Computed properties of TaNbFe4In2 (R-3m)

This crystal was derived from TaNbFe4Al2 (R-3m; itself made from TaFe2Al by substitution) by replacing Al by In.

VASP relaxed the cell in PBE, with PBE PAW potentials (Fe, Nb_sv, In_d, Ta_pv), a 450 eV cutoff, Gaussian smearing of 0.1 eV. A copy was also relaxed with the machine-learned potential MACE-MPA-0.

Computing times, on virtual CPUs of a shared server
Method | k-points | One run
PBE (VASP) | 10×10×10 | 61 s on 8 CPUs
MACE-MPA-0 | n/a | under 1 s on 1 CPU
One run is the wall time to compute the 8-atom cell from scratch, at fixed geometry with those k-points, plus any analysis of its bands, orbitals and charges, which differs between methods.

The density of states is a broadened average over interpolated bands, and can be 20% or more from the value at the Fermi level itself. The orbitals' densities at the program's own Fermi level add up to more than the PBE density of states. Two such values in three are over 10% too low, and some by half. The properties listed below are for a state with no moment on Fe.

Method | Formation energy (eV/atom) | Volume per atom (Å³) | Bulk modulus (GPa) | Density of states at E_F (states/eV per atom)
PBE | −0.002 | 14.37 | n/a | 0.20
MACE-MPA-0 | 0.026 | 14.84 | 167 | n/a

It has no band gap in PBE, and the states at the Fermi level are mainly Fe d. In Quantum ESPRESSO, PBE gives a formation energy of 0.043 eV/atom.

At 0 K, MACE-MPA-0 finds no imaginary vibration in a supercell of 32 atoms.

The crystal is trigonal (R-3m). Its primitive cell in fractional coordinates:
a, b, c = 4.332, 4.332, 7.503 Å; α, β, γ = 106.78°, 90°, 120°
In 0.2498 0.4996 0.7494
In 0.7502 0.5004 0.2506
Fe 0.6252 0.2504 0.8756
Fe 0.8752 0.7504 0.6256
Fe 0.1248 0.2496 0.3744
Fe 0.3748 0.7496 0.1244
Nb 0.5 0 0.5
Ta 0 0 0